Relaxed structures: Au

In pure Au, one Au atom in 36 was replaced by In or Pt. All runs used one cell of 36 atoms, in which the atoms and the lattice relaxed.

Au (P63/mmc), relaxed in PBE (VASP):
{"group": "P6_3/mmc", "cell": {"a": 2.91, "c": 4.903}, "sites": [["Au", "2d", "1/3", "2/3", 0.75]]}

Au (P63/mmc), relaxed in r2SCAN+rVV10 (VASP):
{"group": "P6_3/mmc", "cell": {"a": 2.877, "c": 4.85}, "sites": [["Au", "2d", "1/3", "2/3", 0.75]]}

In substituting for Au in Au (P63/mmc), 1 in 36, relaxed in PBE (VASP):
{"group": "P-6m2", "cell": {"a": 8.728, "c": 9.858}, "sites": [["Au", "1b", 0, 0, 0.5], ["Au", "1c", "1/3", "2/3", 0], ["Au", "1d", "1/3", "2/3", 0.5], ["Au", "1e", "2/3", "1/3", 0], ["Au", "1f", "2/3", "1/3", 0.5], ["Au", "6l", 0.0001, 0.3338, 0], ["Au", "6m", 0.3341, 0.0005, 0.5], ["Au", "6n", 0.1115, 0.223, 0.2519], ["Au", "6n", 0.1115, 0.5557, 0.2506], ["Au", "6n", 0.4447, 0.2223, 0.2506], ["In", "1a", 0, 0, 0]]}

Pt substituting for Au in Au (P63/mmc), 1 in 36, relaxed in PBE (VASP):
{"group": "P-6m2", "cell": {"a": 8.741, "c": 9.734}, "sites": [["Au", "1b", 0, 0, 0.5], ["Au", "1c", "1/3", "2/3", 0], ["Au", "1d", "1/3", "2/3", 0.5], ["Au", "1e", "2/3", "1/3", 0], ["Au", "1f", "2/3", "1/3", 0.5], ["Au", "6l", 0.3321, 0.0003, 0], ["Au", "6m", 0.0008, 0.3332, 0.5], ["Au", "6n", 0.1102, 0.2204, 0.2479], ["Au", "6n", 0.111, 0.5555, 0.2496], ["Au", "6n", 0.445, 0.2225, 0.2505], ["Pt", "1a", 0, 0, 0]]}

Pt substituting for Au in Au (P63/mmc), 1 in 36, relaxed in r2SCAN+rVV10 (VASP):
{"group": "P-6m2", "cell": {"a": 8.646, "c": 9.628}, "sites": [["Au", "1b", 0, 0, 0.5], ["Au", "1c", "1/3", "2/3", 0], ["Au", "1d", "1/3", "2/3", 0.5], ["Au", "1e", "2/3", "1/3", 0], ["Au", "1f", "2/3", "1/3", 0.5], ["Au", "6l", 0.3323, 0.0003, 0], ["Au", "6m", 0.0007, 0.3332, 0.5], ["Au", "6n", 0.1103, 0.2205, 0.2481], ["Au", "6n", 0.111, 0.5555, 0.2496], ["Au", "6n", 0.4449, 0.2225, 0.2505], ["Pt", "1a", 0, 0, 0]]}
